Relaxed structures: CaMnIn4Se8

In CaMnIn4Se8, one Se atom in 16 (next to 4 In) was replaced by S or As. All runs used one cell of 28 atoms, in which the atoms and the lattice relaxed.

CaMnIn4Se8 (R3m), spin-polarized, relaxed in r2SCAN:
{"group": "R3m", "cell": {"a": 8.164, "c": 19.791}, "sites": [["Ca", "3a", 0, 0, 0.0013], ["In", "3a", 0, 0, 0.7618], ["In", "9b", 0.0099, 0.5049, 0.8828], ["Mn", "3a", 0, 0, 0.377], ["Se", "3a", 0, 0, 0.1407], ["Se", "3a", 0, 0, 0.6249], ["Se", "9b", 0.0292, 0.5146, 0.1333], ["Se", "9b", 0.1849, 0.3699, 0.9621]]}

S substituting for Se (next to 4 In) in CaMnIn4Se8 (R3m), 1 in 16, spin-polarized, relaxed in r2SCAN:
28
Lattice="4.075 -7.0581 0 8.1499 0 0 -4.075 -2.3527 13.1209" pbc="T T T"
Ca 4.075 -7.058 0.011
Mn 4.075 -2.353 0.894
In 8.15 -4.705 1.739
Se 8.15 -7.247 2.601
Se 2.201 -3.435 2.601
Se 5.949 -3.435 2.601
Se 4.075 -7.058 2.758
In 4.075 -4.777 4.243
In 1.976 -1.141 4.243
In 6.174 -1.141 4.243
Se 4.075 -2.353 5.732
Se 2.26 -6.01 5.815
Se 5.89 -6.01 5.815
Se 0 -2.096 5.815
Ca 0 -4.705 6.598
Mn 4.075 -7.058 7.42
In 4.075 -2.353 8.446
Se 2.22 -8.129 9.201
Se 5.93 -8.129 9.201
Se 4.075 -4.916 9.201
Se 0 -4.705 9.355
In 1.995 -5.857 10.844
In 6.155 -5.857 10.844
In 0 -2.402 10.844
S 4.075 -7.058 12.266
Se 0 -6.798 12.398
Se -1.812 -3.659 12.398
Se 1.812 -3.659 12.398

S substituting for Se (next to 4 In) in CaMnIn4Se8 (R3m), 1 in 16, spin-polarized, relaxed in PBEsol:
28
Lattice="4.0592 -7.0308 0 8.1185 0 0 -4.0592 -2.3436 12.9117" pbc="T T T"
Mn 4.059 -2.344 0.919
In 8.118 -4.687 1.692
Se 8.118 -7.253 2.535
Se 2.222 -3.404 2.535
Se 5.896 -3.404 2.535
Se 4.059 -7.031 2.693
In 4.059 -4.754 4.169
In 1.972 -1.139 4.169
In 6.146 -1.139 4.169
Se 4.059 -2.344 5.608
Se 2.279 -6.003 5.774
Se 5.839 -6.003 5.774
Se 0 -2.055 5.774
Ca 8.118 -4.687 6.448
Mn 4.059 -7.031 7.34
In 4.059 -2.344 8.298
Se 2.24 -8.081 9.03
Se 5.878 -8.081 9.03
Se 4.059 -4.93 9.03
Se 0 -4.687 9.198
In 1.996 -5.839 10.669
In 6.123 -5.839 10.669
In 0 -2.383 10.669
S 4.059 -7.031 12.034
Se 0 -6.736 12.258
Se -1.774 -3.663 12.258
Se 1.774 -3.663 12.258
Ca 4.059 -2.344 12.86

As substituting for Se (next to 4 In) in CaMnIn4Se8 (R3m), 1 in 16, spin-polarized, relaxed in r2SCAN:
28
Lattice="4.0761 -7.06 0 8.1522 0 0 -4.0761 -2.3533 13.1683" pbc="T T T"
Ca 4.076 -7.06 0.023
Mn 4.076 -2.353 0.92
In 8.152 -4.707 1.669
Se 8.152 -7.258 2.614
Se 2.209 -3.431 2.614
Se 5.943 -3.431 2.614
Se 4.076 -7.06 2.781
In 4.076 -4.772 4.252
In 1.981 -1.144 4.252
In 6.171 -1.144 4.252
Se 4.076 -2.353 5.684
Se 2.264 -6.014 5.845
Se 5.889 -6.014 5.845
Se 0 -2.093 5.845
Ca 0 -4.707 6.717
Mn 4.076 -7.06 7.465
In 4.076 -2.353 8.371
Se 2.187 -8.151 9.149
Se 5.965 -8.151 9.149
Se 4.076 -4.879 9.149
Se 0 -4.707 9.488
In 2.015 -5.87 10.922
In 6.137 -5.87 10.922
In 0 -2.379 10.922
As 4.076 -7.06 12.178
Se 0 -6.776 12.524
Se -1.792 -3.672 12.524
Se 1.792 -3.672 12.524

As substituting for Se (next to 4 In) in CaMnIn4Se8 (R3m), 1 in 16, spin-polarized, relaxed in PBEsol:
28
Lattice="4.0531 -7.0201 0 8.1061 0 0 -4.0531 -2.34 12.9832" pbc="T T T"
Mn 4.053 -2.34 0.929
In 8.106 -4.68 1.665
Se 8.106 -7.261 2.543
Se 2.235 -3.39 2.543
Se 5.871 -3.39 2.543
Se 4.053 -7.02 2.708
In 4.053 -4.747 4.185
In 1.969 -1.137 4.185
In 6.137 -1.137 4.185
Se 4.053 -2.34 5.592
Se 2.273 -5.992 5.8
Se 5.833 -5.992 5.8
Se 0 -2.055 5.8
Ca 0 -4.68 6.58
Mn 4.053 -7.02 7.382
In 4.053 -2.34 8.252
Se 2.202 -8.089 9.005
Se 5.905 -8.089 9.005
Se 4.053 -4.882 9.005
Se 0 -4.68 9.347
In 2.005 -5.838 10.763
In 6.101 -5.838 10.763
In 0 -2.365 10.763
As 4.053 -7.02 12.005
Se 0 -6.703 12.408
Se -1.752 -3.669 12.408
Se 1.752 -3.669 12.408
Ca 4.053 -2.34 12.935
